Relaxed structures: MgBeSn2P2As2

Biaxial strain was applied to MgBeSn2P2As2 in the (001) plane. Positive strain is tensile. Indices refer to the conventional cell of the ordered crystal (P1). The atoms and the rest of the lattice relaxed, so that the only stress is the imposed one.

MgBeSn2P2As2 (P1), +1% biaxial strain in the (001) plane, relaxed in HSE06:
8
Lattice="5.7607 0 0.0018 -0.0007 5.7555 -0.0003 -2.9119 -2.8495 5.7085" pbc="T T T"
Mg 5.106 0.672 0.003
As 0.591 2.351 1.528
P 3.756 4.957 1.543
Sn 2.234 0.778 2.855
Be -0.792 3.662 2.855
As 0.606 -0.816 4.183
P -2.002 2.349 4.164
Sn -0.696 0.838 5.708

MgBeSn2P2As2 (P1), +1% biaxial strain in the (001) plane, relaxed in PBEsol:
8
Lattice="5.7394 0 0.0007 -0.0006 5.7335 -0.0003 -2.9023 -2.8387 5.7051" pbc="T T T"
Mg 5.093 0.665 0.003
As 0.568 2.353 1.532
P 3.756 4.935 1.547
Sn 2.222 0.778 2.853
Be -0.793 3.651 2.853
As 0.599 -0.834 4.176
P -1.986 2.354 4.155
Sn -0.692 0.833 5.704

MgBeSn2P2As2 (P1), +1% biaxial strain in the (001) plane, relaxed in r2SCAN:
8
Lattice="5.77 -0.0001 0.0028 -0.0008 5.765 -0.0002 -2.9156 -2.8542 5.7161" pbc="T T T"
Mg 5.114 0.676 0.004
As 0.59 2.352 1.528
P 3.767 4.967 1.544
Sn 2.236 0.779 2.86
Be -0.792 3.668 2.859
As 0.61 -0.821 4.191
P -2.007 2.356 4.172
Sn -0.697 0.838 5.716

MgBeSn2P2As2 (P1), +2% biaxial strain in the (001) plane, relaxed in HSE06:
8
Lattice="5.8178 0 0.0022 -0.0007 5.8125 -0.0003 -2.9404 -2.8778 5.6539" pbc="T T T"
Mg 5.156 0.679 0.003
As 0.605 2.373 1.513
P 3.788 5.007 1.527
Sn 2.257 0.786 2.828
Be -0.8 3.698 2.828
As 0.613 -0.816 4.144
P -2.023 2.366 4.125
Sn -0.703 0.847 5.654

MgBeSn2P2As2 (P1), +2% biaxial strain in the (001) plane, relaxed in PBEsol:
8
Lattice="5.7962 0 0.0014 -0.0007 5.7903 -0.0006 -2.9304 -2.8671 5.6467" pbc="T T T"
Mg 5.142 0.672 0.003
As 0.582 2.374 1.516
P 3.788 4.984 1.531
Sn 2.245 0.785 2.824
Be -0.801 3.687 2.823
As 0.606 -0.834 4.134
P -2.007 2.371 4.113
Sn -0.699 0.842 5.646

MgBeSn2P2As2 (P1), +2% biaxial strain in the (001) plane, relaxed in r2SCAN:
8
Lattice="5.8271 -0.0001 0.0031 -0.0008 5.8221 -0.0002 -2.9443 -2.8824 5.6606" pbc="T T T"
Mg 5.164 0.684 0.004
As 0.603 2.375 1.512
P 3.799 5.016 1.528
Sn 2.259 0.787 2.831
Be -0.8 3.704 2.832
P -2.028 2.373 4.133
As 0.617 -0.821 4.152
Sn -0.704 0.847 5.661

MgBeSn2P2As2 (P1), +3% biaxial strain in the (001) plane, relaxed in HSE06:
8
Lattice="5.8748 0 0.0027 -0.0007 5.8694 -0.0003 -2.9689 -2.906 5.598" pbc="T T T"
Mg 5.206 0.687 0.004
As 0.619 2.395 1.497
P 3.819 5.056 1.512
Sn 2.279 0.793 2.8
Be -0.81 3.734 2.8
As 0.62 -0.817 4.104
P -2.044 2.382 4.085
Sn -0.71 0.855 5.598

MgBeSn2P2As2 (P1), +3% biaxial strain in the (001) plane, relaxed in PBEsol:
8
Lattice="5.8531 0 0.002 -0.0007 5.847 -0.0007 -2.9585 -2.8953 5.5864" pbc="T T T"
Mg 5.192 0.68 0.004
As 0.596 2.396 1.499
P 3.82 5.033 1.514
Sn 2.267 0.792 2.794
Be -0.81 3.722 2.793
As 0.612 -0.835 4.09
P -2.027 2.388 4.069
Sn -0.705 0.85 5.586

MgBeSn2P2As2 (P1), +3% biaxial strain in the (001) plane, relaxed in r2SCAN:
8
Lattice="5.8843 -0.0001 0.0035 -0.0008 5.8792 -0.0004 -2.9728 -2.9109 5.6038" pbc="T T T"
Mg 5.214 0.692 0.004
As 0.617 2.396 1.497
P 3.83 5.066 1.512
Sn 2.282 0.794 2.803
Be -0.81 3.739 2.803
As 0.624 -0.822 4.111
P -2.049 2.39 4.092
Sn -0.71 0.855 5.604

MgBeSn2P2As2 (P1), +3% biaxial strain in the (001) plane, other dimensions held, relaxed in HSE06:
8
Lattice="5.8748 0 0.0014 -0.0007 5.8694 -0.0001 -2.9701 -2.9058 5.7619" pbc="T T T"
Mg 5.205 0.687 0.003
As 0.622 2.393 1.54
P 3.817 5.057 1.554
Sn 2.281 0.793 2.881
Be -0.812 3.733 2.882
As 0.621 -0.813 4.224
P -2.046 2.381 4.208
Sn -0.711 0.855 5.762

MgBeSn2P2As2 (P1), +3% biaxial strain in the (001) plane, other dimensions held, relaxed in PBEsol:
8
Lattice="5.8531 0 0 -0.0007 5.847 0 -2.9605 -2.8946 5.7622" pbc="T T T"
Mg 5.19 0.68 0.002
As 0.599 2.394 1.545
P 3.818 5.033 1.559
Sn 2.269 0.791 2.88
Be -0.812 3.721 2.882
As 0.611 -0.83 4.218
P -2.03 2.388 4.201
Sn -0.708 0.851 5.761

MgBeSn2P2As2 (P1), +3% biaxial strain in the (001) plane, other dimensions held, relaxed in r2SCAN:
8
Lattice="5.8843 -0.0001 0.0023 -0.0008 5.8792 -0.0001 -2.9739 -2.9106 5.7706" pbc="T T T"
Mg 5.213 0.691 0.003
As 0.62 2.394 1.54
P 3.828 5.067 1.555
Sn 2.283 0.794 2.886
Be -0.812 3.74 2.886
As 0.624 -0.819 4.233
P -2.051 2.389 4.216
Sn -0.712 0.855 5.771
